Crystal record: In6AlBN8 (P-42m)

This crystal was built from In6GaBN8 (P-42m; itself made from GaAl3N4 by substitution) by replacing Ga by Al.

Method
We optimised the atoms and lattice with plane-wave PBEsol in VASP, keeping the symmetry. For comparison we relaxed it with the machine-learned potential MACE-MPA-0.

Computing times, on virtual CPUs of a shared server
Method | k-points | One run
PBEsol (VASP) | 7×7×3 | 2.7 min on 4 CPUs
MACE-MPA-0 | n/a | under 1 s on 1 CPU
One run is the wall time to compute the 16-atom cell from scratch, at fixed geometry with those k-points, plus any analysis of its bands, orbitals and charges, which differs between methods.

Structure
The crystal is tetragonal (P-42m). Its primitive cell in POSCAR format:
In6AlBN8
1.0
4.7261 0 0
0 4.7261 0
0 0 9.4695
B N Al In
1 8 1 6
Direct
0 0 0
0.7692 0.7692 0.3796
0.2308 0.2308 0.3796
0.202 0.798 0.0972
0.798 0.202 0.0972
0.798 0.798 0.9028
0.202 0.202 0.9028
0.2308 0.7692 0.6204
0.7692 0.2308 0.6204
0 0 0.5
0 0.5 0.2375
0.5 0 0.2375
0.5 0.5 0
0 0.5 0.7625
0.5 0 0.7625
0.5 0.5 0.5

Al has 4 N at 1.92 Å; In has 4 N at 2.13 to 2.19 Å; B has 4 N at 1.63 Å.

Properties
Method | Band gap (eV) | Formation energy (eV/atom) | Volume per atom (Å³) | Bulk modulus (GPa)
PBEsol | 0.07 | −0.211 | 13.22 | n/a
MACE-MPA-0 | n/a | −0.148 | 13.50 | 132

The tight-binding model GFN1-xTB disagrees on the volume per atom, giving 14.95 Å³.

Stability
At 0 K, MACE-MPA-0 finds no imaginary vibration in a supercell of 64 atoms.